Relaxed structures: Nb14WPt

One point defect at a time was put into Nb14WPt: Nb vacancy (site 2 of 6); Nb vacancy (site 3 of 6); C interstitial. The perfect cell has 32 atoms. Its lattice was held, and the atoms relaxed.

Nb14WPt (Cmmm), relaxed in r2SCAN+D3(BJ):
{"group": "Cmmm", "cell": {"a": 6.496, "b": 9.322, "c": 9.14}, "sites": [["Nb", "2a", 0, 0, 0], ["Nb", "2b", 0, 0.5, 0], ["Nb", "4e", 0.25, 0.25, 0], ["Nb", "4f", 0.25, 0.25, 0.5], ["Nb", "8n", 0, 0.2493, 0.2534], ["Nb", "8o", 0.245, 0.5, 0.2539], ["Pt", "2d", 0, 0, 0.5], ["W", "2c", 0, 0.5, 0.5]]}

A neutral Nb vacancy (site 2 of 6) in Nb14WPt (Cmmm), 32-atom cell, relaxed in r2SCAN:
{"group": "Immm", "cell": {"a": 6.533, "b": 9.371, "c": 18.386}, "sites": [["Nb", "2a", 0, 0, 0], ["Nb", "2c", 0, 0, 0.5], ["Nb", "2d", 0, 0.5, 0], ["Nb", "8k", 0.25, 0.25, 0.25], ["Nb", "8l", 0, 0.2476, 0.126], ["Nb", "8l", 0, 0.2479, 0.3723], ["Nb", "8m", 0.2378, 0.5, 0.3753], ["Nb", "8m", 0.2442, 0.5, 0.1261], ["Nb", "8n", 0.2488, 0.2539, 0.5], ["Pt", "4i", 0, 0, 0.2486], ["W", "4j", 0, 0.5, 0.2506]]}

A neutral Nb vacancy (site 2 of 6) in Nb14WPt (Cmmm), 32-atom cell, relaxed in PBEsol:
{"group": "Immm", "cell": {"a": 6.482, "b": 9.259, "c": 18.282}, "sites": [["Nb", "2a", 0, 0, 0], ["Nb", "2c", 0, 0, 0.5], ["Nb", "2d", 0, 0.5, 0], ["Nb", "8k", 0.25, 0.25, 0.25], ["Nb", "8l", 0, 0.2471, 0.1263], ["Nb", "8l", 0, 0.2483, 0.3726], ["Nb", "8m", 0.2386, 0.5, 0.3757], ["Nb", "8m", 0.2444, 0.5, 0.1258], ["Nb", "8n", 0.2488, 0.2537, 0.5], ["Pt", "4i", 0, 0, 0.2486], ["W", "4j", 0, 0.5, 0.2505]]}

A neutral Nb vacancy (site 2 of 6) in Nb14WPt (Cmmm), 32-atom cell, relaxed in r2SCAN+D3(BJ):
{"group": "Immm", "cell": {"a": 6.496, "b": 9.322, "c": 18.281}, "sites": [["Nb", "2a", 0, 0, 0], ["Nb", "2c", 0, 0, 0.5], ["Nb", "2d", 0, 0.5, 0], ["Nb", "8k", 0.25, 0.25, 0.25], ["Nb", "8l", 0, 0.2473, 0.1261], ["Nb", "8l", 0, 0.248, 0.3725], ["Nb", "8m", 0.2378, 0.5, 0.3758], ["Nb", "8m", 0.2443, 0.5, 0.1258], ["Nb", "8n", 0.2482, 0.2545, 0.5], ["Pt", "4i", 0, 0, 0.2487], ["W", "4j", 0, 0.5, 0.2506]]}

A neutral Nb vacancy (site 3 of 6) in Nb14WPt (Cmmm), 32-atom cell, relaxed in r2SCAN:
{"group": "C2/m", "cell": {"a": 11.424, "b": 18.386, "c": 6.533, "beta": 124.88}, "sites": [["Nb", "2a", 0, 0, 0], ["Nb", "2b", 0, 0.5, 0], ["Nb", "2d", 0, 0.5, 0.5], ["Nb", "4g", 0, 0.2504, 0], ["Nb", "4h", 0, 0.249, 0.5], ["Nb", "4i", 0.2404, 0, 0.9912], ["Nb", "4i", 0.2428, 0, 0.5017], ["Nb", "8j", 0.0011, 0.3752, 0.7496], ["Nb", "8j", 0.0022, 0.1241, 0.2558], ["Nb", "8j", 0.247, 0.3715, 0.2494], ["Nb", "8j", 0.249, 0.1265, 0.256], ["Pt", "4e", 0.25, 0.25, 0], ["W", "4f", 0.25, 0.25, 0.5]]}

A neutral Nb vacancy (site 3 of 6) in Nb14WPt (Cmmm), 32-atom cell, relaxed in PBEsol:
{"group": "C2/m", "cell": {"a": 11.302, "b": 18.282, "c": 6.482, "beta": 124.99}, "sites": [["Nb", "2a", 0, 0, 0], ["Nb", "2b", 0, 0.5, 0], ["Nb", "2d", 0, 0.5, 0.5], ["Nb", "4g", 0, 0.2504, 0], ["Nb", "4h", 0, 0.2492, 0.5], ["Nb", "4i", 0.2413, 0, 0.9917], ["Nb", "4i", 0.2432, 0, 0.5012], ["Nb", "8j", 0.0013, 0.3752, 0.7498], ["Nb", "8j", 0.0017, 0.1244, 0.2548], ["Nb", "8j", 0.2477, 0.372, 0.2502], ["Nb", "8j", 0.2487, 0.1263, 0.2551], ["Pt", "4e", 0.25, 0.25, 0], ["W", "4f", 0.25, 0.25, 0.5]]}

A neutral Nb vacancy (site 3 of 6) in Nb14WPt (Cmmm), 32-atom cell, relaxed in r2SCAN+D3(BJ):
{"group": "C2/m", "cell": {"a": 11.362, "b": 18.281, "c": 6.496, "beta": 124.87}, "sites": [["Nb", "2a", 0, 0, 0], ["Nb", "2b", 0, 0.5, 0], ["Nb", "2c", 0, 0, 0.5], ["Nb", "4g", 0, 0.2496, 0], ["Nb", "4h", 0, 0.2509, 0.5], ["Nb", "4i", 0.24, 0.5, 0.9901], ["Nb", "4i", 0.2423, 0.5, 0.5015], ["Nb", "8j", 0.0012, 0.1247, 0.7497], ["Nb", "8j", 0.0019, 0.3761, 0.2559], ["Nb", "8j", 0.2472, 0.1282, 0.2495], ["Nb", "8j", 0.2489, 0.3737, 0.2558], ["Pt", "4e", 0.25, 0.25, 0], ["W", "4f", 0.25, 0.25, 0.5]]}

A neutral C interstitial in Nb14WPt (Cmmm), 32-atom cell, relaxed in r2SCAN:
33
Lattice="6.5331 0 0 0 -9.3715 0 -3.2665 4.6857 -9.193" pbc="T T T"
Nb -1.629 2.124 -8.957
Nb -1.593 -4.66 -6.904
Nb 1.607 -4.63 -6.866
Nb 3.266 -2.354 -6.91
Nb 0.006 -2.345 -6.918
Nb -1.68 -0.032 -6.894
Nb 1.665 0.014 -6.87
Nb 0.024 2.365 -6.836
Nb 3.241 2.393 -6.846
Nb 1.633 -6.92 -4.681
Pt -0.071 0.03 -4.688
W 3.325 0.026 -4.688
Nb -1.626 -6.976 -4.642
W -0.009 -4.598 -4.616
Pt 3.288 -4.603 -4.613
Nb -1.603 -2.314 -4.647
Nb 1.651 -2.287 -4.628
Nb 1.637 0.277 -2.656
Nb -0.034 -6.931 -2.378
Nb 3.297 -6.923 -2.39
Nb 4.936 -4.662 -2.366
Nb 1.61 -4.634 -2.356
Nb 4.859 0.064 -2.376
Nb 0.047 -2.268 -2.314
Nb 3.228 -2.269 -2.312
C 1.637 -1.122 -1.202
Nb 1.631 -7.008 -0.055
Nb 0.034 -0.008 -0.088
Nb 3.218 -0.011 -0.081
Nb 4.898 -6.996 -0.022
Nb 3.304 -4.725 -0.021
Nb 6.503 -4.715 -0.02
Nb 4.898 -2.332 0.001

A neutral C interstitial in Nb14WPt (Cmmm), 32-atom cell, relaxed in PBEsol:
33
Lattice="6.4819 0 0 0 -9.2589 0 -3.2409 4.6295 -9.1408" pbc="T T T"
Nb -1.617 2.092 -8.909
Nb -1.585 -4.606 -6.869
Nb 0.005 -2.317 -6.876
Nb 3.237 -2.329 -6.868
Nb -1.665 -0.036 -6.859
Nb 1.596 -4.576 -6.831
Nb 1.649 0.013 -6.837
Nb 0.023 2.335 -6.8
Nb 3.215 2.365 -6.81
Nb 1.62 -6.839 -4.654
Pt -0.071 0.031 -4.664
W 3.304 0.027 -4.661
Nb -1.612 -6.89 -4.616
W -0.01 -4.544 -4.589
Pt 3.26 -4.549 -4.585
Nb -1.591 -2.286 -4.618
Nb 1.637 -2.258 -4.6
Nb 1.626 0.28 -2.639
Nb -0.033 -6.846 -2.364
Nb 3.272 -6.836 -2.377
Nb 4.825 0.066 -2.358
Nb 1.598 -4.578 -2.337
Nb 4.895 -4.604 -2.346
Nb 0.046 -2.236 -2.304
Nb 3.205 -2.242 -2.301
C 1.625 -1.11 -1.195
Nb 1.619 -6.926 -0.055
Nb 0.034 -0.008 -0.086
Nb 3.194 -0.011 -0.079
Nb 4.86 -6.912 -0.024
Nb 3.277 -4.669 -0.019
Nb 6.451 -4.66 -0.018
Nb 4.859 -2.303 -0.001

A neutral C interstitial in Nb14WPt (Cmmm), 32-atom cell, relaxed in r2SCAN+D3(BJ):
33
Lattice="6.4959 0 0 0 -9.3224 0 -3.248 4.6612 -9.1404" pbc="T T T"
Nb -1.62 2.111 -8.905
Nb -1.586 -4.637 -6.868
Nb 0.006 -2.332 -6.878
Nb 3.247 -2.343 -6.869
Nb -1.669 -0.033 -6.858
Nb 1.599 -4.606 -6.829
Nb 1.655 0.015 -6.835
Nb 0.024 2.352 -6.797
Nb 3.222 2.381 -6.807
Nb 1.624 -6.885 -4.654
Pt -0.069 0.03 -4.662
W 3.307 0.027 -4.661
Nb -1.617 -6.939 -4.615
W -0.009 -4.575 -4.59
Pt 3.269 -4.58 -4.586
Nb -1.595 -2.302 -4.62
Nb 1.641 -2.274 -4.601
Nb 1.628 0.279 -2.64
Nb -0.033 -6.895 -2.364
Nb 3.279 -6.885 -2.376
Nb 4.833 0.064 -2.359
Nb 1.601 -4.61 -2.339
Nb 4.907 -4.637 -2.349
Nb 0.043 -2.255 -2.304
Nb 3.212 -2.259 -2.301
C 1.628 -1.117 -1.195
Nb 1.622 -6.973 -0.055
Nb 0.031 -0.007 -0.085
Nb 3.203 -0.01 -0.078
Nb 4.871 -6.96 -0.022
Nb 3.285 -4.7 -0.021
Nb 6.465 -4.69 -0.02
Nb 4.87 -2.319 -0.001
